Relaxed structures: YSi2

A uniaxial stress strained YSi2 along [0001]. Positive strain is tensile. The atoms and the rest of the lattice relaxed, so that the only stress is the imposed one.

YSi2 (P6/mmm), relaxed in mBEEF (VASP):
{"group": "P6/mmm", "cell": {"a": 4.011, "c": 4.052}, "sites": [["Si", "2d", "1/3", "2/3", 0.5], ["Y", "1a", 0, 0, 0]]}

YSi2 (P6/mmm), relaxed in HSE06 (VASP):
{"group": "P6/mmm", "cell": {"a": 4.044, "c": 3.984}, "sites": [["Si", "2d", "1/3", "2/3", 0.5], ["Y", "1a", 0, 0, 0]]}

YSi2 (P6/mmm), -2% uniaxial strain along [0001], relaxed in r2SCAN (VASP):
{"group": "P6/mmm", "cell": {"a": 4.097, "c": 3.902}, "sites": [["Si", "2d", "1/3", "2/3", 0.5], ["Y", "1a", 0, 0, 0]]}

YSi2 (P6/mmm), -2% uniaxial strain along [0001], relaxed in PBEsol (Quantum ESPRESSO):
{"group": "P6/mmm", "cell": {"a": 4.091, "c": 3.801}, "sites": [["Si", "2d", "1/3", "2/3", 0.5], ["Y", "1a", 0, 0, 0]]}

YSi2 (P6/mmm), -2% uniaxial strain along [0001], relaxed in mBEEF (VASP):
{"group": "P6/mmm", "cell": {"a": 4.033, "c": 3.972}, "sites": [["Si", "2d", "1/3", "2/3", 0.5], ["Y", "1a", 0, 0, 0]]}

YSi2 (P6/mmm), -2% uniaxial strain along [0001], relaxed in HSE06 (VASP):
{"group": "P6/mmm", "cell": {"a": 4.063, "c": 3.905}, "sites": [["Si", "2d", "1/3", "2/3", 0.5], ["Y", "1a", 0, 0, 0]]}

YSi2 (P6/mmm), -1% uniaxial strain along [0001], relaxed in r2SCAN (VASP):
{"group": "P6/mmm", "cell": {"a": 4.088, "c": 3.942}, "sites": [["Si", "2d", "1/3", "2/3", 0.5], ["Y", "1a", 0, 0, 0]]}

YSi2 (P6/mmm), -1% uniaxial strain along [0001], relaxed in PBEsol (Quantum ESPRESSO):
{"group": "P6/mmm", "cell": {"a": 4.081, "c": 3.839}, "sites": [["Si", "2d", "1/3", "2/3", 0.5], ["Y", "1a", 0, 0, 0]]}

YSi2 (P6/mmm), -1% uniaxial strain along [0001], relaxed in mBEEF (VASP):
{"group": "P6/mmm", "cell": {"a": 4.023, "c": 4.012}, "sites": [["Si", "2d", "1/3", "2/3", 0.5], ["Y", "1a", 0, 0, 0]]}

YSi2 (P6/mmm), -1% uniaxial strain along [0001], relaxed in HSE06 (VASP):
{"group": "P6/mmm", "cell": {"a": 4.053, "c": 3.944}, "sites": [["Si", "2d", "1/3", "2/3", 0.5], ["Y", "1a", 0, 0, 0]]}

YSi2 (P6/mmm), +1% uniaxial strain along [0001], relaxed in r2SCAN (VASP):
{"group": "P6/mmm", "cell": {"a": 4.071, "c": 4.022}, "sites": [["Si", "2d", "1/3", "2/3", 0.5], ["Y", "1a", 0, 0, 0]]}

YSi2 (P6/mmm), +1% uniaxial strain along [0001], relaxed in PBEsol (Quantum ESPRESSO):
{"group": "P6/mmm", "cell": {"a": 4.065, "c": 3.917}, "sites": [["Si", "2d", "1/3", "2/3", 0.5], ["Y", "1a", 0, 0, 0]]}

YSi2 (P6/mmm), +1% uniaxial strain along [0001], relaxed in mBEEF (VASP):
{"group": "P6/mmm", "cell": {"a": 3.998, "c": 4.094}, "sites": [["Si", "2d", "1/3", "2/3", 0.5], ["Y", "1a", 0, 0, 0]]}

YSi2 (P6/mmm), +1% uniaxial strain along [0001], relaxed in HSE06 (VASP):
{"group": "P6/mmm", "cell": {"a": 4.033, "c": 4.024}, "sites": [["Si", "2d", "1/3", "2/3", 0.5], ["Y", "1a", 0, 0, 0]]}

YSi2 (P6/mmm), +2% uniaxial strain along [0001], relaxed in r2SCAN (VASP):
{"group": "P6/mmm", "cell": {"a": 4.063, "c": 4.061}, "sites": [["Si", "2d", "1/3", "2/3", 0.5], ["Y", "1a", 0, 0, 0]]}

YSi2 (P6/mmm), +2% uniaxial strain along [0001], relaxed in PBEsol (Quantum ESPRESSO):
{"group": "P6/mmm", "cell": {"a": 4.057, "c": 3.956}, "sites": [["Si", "2d", "1/3", "2/3", 0.5], ["Y", "1a", 0, 0, 0]]}

YSi2 (P6/mmm), +2% uniaxial strain along [0001], relaxed in mBEEF (VASP):
{"group": "P6/mmm", "cell": {"a": 3.989, "c": 4.134}, "sites": [["Si", "2d", "1/3", "2/3", 0.5], ["Y", "1a", 0, 0, 0]]}

YSi2 (P6/mmm), +2% uniaxial strain along [0001], relaxed in HSE06 (VASP):
{"group": "P6/mmm", "cell": {"a": 4.027, "c": 4.064}, "sites": [["Si", "2d", "1/3", "2/3", 0.5], ["Y", "1a", 0, 0, 0]]}

YSi2 (P6/mmm), +2% uniaxial strain along [0001], other dimensions held, relaxed in r2SCAN (VASP):
{"group": "P6/mmm", "cell": {"a": 4.079, "c": 4.061}, "sites": [["Si", "2d", "1/3", "2/3", 0.5], ["Y", "1a", 0, 0, 0]]}

YSi2 (P6/mmm), +2% uniaxial strain along [0001], other dimensions held, relaxed in PBEsol (Quantum ESPRESSO):
{"group": "P6/mmm", "cell": {"a": 4.073, "c": 3.956}, "sites": [["Si", "2d", "1/3", "2/3", 0.5], ["Y", "1a", 0, 0, 0]]}

YSi2 (P6/mmm), +2% uniaxial strain along [0001], other dimensions held, relaxed in mBEEF (VASP):
{"group": "P6/mmm", "cell": {"a": 4.011, "c": 4.134}, "sites": [["Si", "2d", "1/3", "2/3", 0.5], ["Y", "1a", 0, 0, 0]]}

YSi2 (P6/mmm), +2% uniaxial strain along [0001], other dimensions held, relaxed in HSE06 (VASP):
{"group": "P6/mmm", "cell": {"a": 4.044, "c": 4.064}, "sites": [["Si", "2d", "1/3", "2/3", 0.5], ["Y", "1a", 0, 0, 0]]}
